Relaxed structures: CaGa5

In CaGa5, every Ga atom was replaced by Cu, Zn or Hg. Each began in the structure of CaGa5, and the atoms and the lattice relaxed within its symmetry.

CaGa5 (F-43m), relaxed in PBE (Quantum ESPRESSO):
{"group": "F-43m", "cell": {"a": 7.908}, "sites": [["Ca", "4a", 0, 0, 0], ["Ga", "4d", 0.25, 0.25, 0.75], ["Ga", "16e", 0.1244, 0.1244, 0.3756]]}

CaCu5 (F-43m), relaxed in PBE (Quantum ESPRESSO):
{"group": "F-43m", "cell": {"a": 7.074}, "sites": [["Ca", "4a", 0, 0, 0], ["Cu", "4d", 0.25, 0.25, 0.75], ["Cu", "16e", 0.1239, 0.1239, 0.3761]]}

CaZn5 (F-43m), unstable to distortion according to a learned potential, relaxed in PBE (Quantum ESPRESSO):
{"group": "F-43m", "cell": {"a": 7.543}, "sites": [["Ca", "4a", 0, 0, 0], ["Zn", "4d", 0.25, 0.25, 0.75], ["Zn", "16e", 0.125, 0.125, 0.375]]}

CaHg5 (F-43m), held on the lattice of CaGa5, relaxed in PBE (Quantum ESPRESSO):
{"group": "F-43m", "cell": {"a": 7.907}, "sites": [["Ca", "4a", 0, 0, 0], ["Hg", "4d", 0.25, 0.25, 0.75], ["Hg", "16e", 0.125, 0.125, 0.375]]}
